Relaxed structures: ZrNbCN

Biaxial strain was applied to ZrNbCN in the (001) plane. Positive strain is tensile. The atoms and the rest of the lattice relaxed, so that the only stress is the imposed one.

ZrNbCN (P4mm), -3% biaxial strain in the (001) plane, relaxed in PBE:
{"group": "P4mm", "cell": {"a": 3.123, "c": 18.438}, "sites": [["C", "1a", 0, 0, 0.2495], ["C", "1a", 0, 0, 0.9995], ["C", "1b", 0.5, 0.5, 0.1239], ["C", "1b", 0.5, 0.5, 0.3763], ["N", "1a", 0, 0, 0.5024], ["N", "1a", 0, 0, 0.7516], ["N", "1b", 0.5, 0.5, 0.6251], ["N", "1b", 0.5, 0.5, 0.8727], ["Nb", "1a", 0, 0, 0.1237], ["Nb", "1a", 0, 0, 0.3725], ["Nb", "1a", 0, 0, 0.6272], ["Nb", "1a", 0, 0, 0.8784], ["Zr", "1b", 0.5, 0.5, 0.25], ["Zr", "1b", 0.5, 0.5, 0.5017], ["Zr", "1b", 0.5, 0.5, 0.7475], ["Zr", "1b", 0.5, 0.5, 0.998]]}

ZrNbCN (P4mm), -1.5% biaxial strain in the (001) plane, relaxed in PBE:
{"group": "P4mm", "cell": {"a": 3.172, "c": 18.291}, "sites": [["C", "1a", 0, 0, 0.2507], ["C", "1a", 0, 0, 0.9983], ["C", "1b", 0.5, 0.5, 0.1239], ["C", "1b", 0.5, 0.5, 0.3763], ["N", "1a", 0, 0, 0.5017], ["N", "1a", 0, 0, 0.7507], ["N", "1b", 0.5, 0.5, 0.6259], ["N", "1b", 0.5, 0.5, 0.8733], ["Nb", "1a", 0, 0, 0.1238], ["Nb", "1a", 0, 0, 0.3728], ["Nb", "1a", 0, 0, 0.6266], ["Nb", "1a", 0, 0, 0.8772], ["Zr", "1b", 0.5, 0.5, 0.2495], ["Zr", "1b", 0.5, 0.5, 0.5024], ["Zr", "1b", 0.5, 0.5, 0.7485], ["Zr", "1b", 0.5, 0.5, 0.9983]]}

ZrNbCN (P4mm), +1.5% biaxial strain in the (001) plane, relaxed in PBE:
{"group": "P4mm", "cell": {"a": 3.268, "c": 18.085}, "sites": [["C", "1a", 0, 0, 0.2511], ["C", "1a", 0, 0, 0.9976], ["C", "1b", 0.5, 0.5, 0.1239], ["C", "1b", 0.5, 0.5, 0.3762], ["N", "1a", 0, 0, 0.5016], ["N", "1a", 0, 0, 0.7504], ["N", "1b", 0.5, 0.5, 0.6261], ["N", "1b", 0.5, 0.5, 0.8735], ["Nb", "1a", 0, 0, 0.124], ["Nb", "1a", 0, 0, 0.3734], ["Nb", "1a", 0, 0, 0.6266], ["Nb", "1a", 0, 0, 0.8763], ["Zr", "1b", 0.5, 0.5, 0.2497], ["Zr", "1b", 0.5, 0.5, 0.5024], ["Zr", "1b", 0.5, 0.5, 0.7491], ["Zr", "1b", 0.5, 0.5, 0.9981]]}

ZrNbCN (P4mm), +3% biaxial strain in the (001) plane, relaxed in PBE:
{"group": "P4mm", "cell": {"a": 3.317, "c": 18.0}, "sites": [["C", "1a", 0, 0, 0.2511], ["C", "1a", 0, 0, 0.9976], ["C", "1b", 0.5, 0.5, 0.1239], ["C", "1b", 0.5, 0.5, 0.3762], ["N", "1a", 0, 0, 0.5015], ["N", "1a", 0, 0, 0.7503], ["N", "1b", 0.5, 0.5, 0.6261], ["N", "1b", 0.5, 0.5, 0.8735], ["Nb", "1a", 0, 0, 0.1241], ["Nb", "1a", 0, 0, 0.3735], ["Nb", "1a", 0, 0, 0.6266], ["Nb", "1a", 0, 0, 0.8761], ["Zr", "1b", 0.5, 0.5, 0.2497], ["Zr", "1b", 0.5, 0.5, 0.5023], ["Zr", "1b", 0.5, 0.5, 0.7493], ["Zr", "1b", 0.5, 0.5, 0.998]]}

ZrNbCN (P4mm), +3% biaxial strain in the (001) plane, other dimensions held, relaxed in PBE:
{"group": "P4mm", "cell": {"a": 3.317, "c": 18.176}, "sites": [["C", "1a", 0, 0, 0.2512], ["C", "1a", 0, 0, 0.9975], ["C", "1b", 0.5, 0.5, 0.1239], ["C", "1b", 0.5, 0.5, 0.3761], ["N", "1a", 0, 0, 0.5017], ["N", "1a", 0, 0, 0.7505], ["N", "1b", 0.5, 0.5, 0.6262], ["N", "1b", 0.5, 0.5, 0.8735], ["Nb", "1a", 0, 0, 0.124], ["Nb", "1a", 0, 0, 0.373], ["Nb", "1a", 0, 0, 0.6267], ["Nb", "1a", 0, 0, 0.8765], ["Zr", "1b", 0.5, 0.5, 0.2496], ["Zr", "1b", 0.5, 0.5, 0.5024], ["Zr", "1b", 0.5, 0.5, 0.7491], ["Zr", "1b", 0.5, 0.5, 0.9981]]}
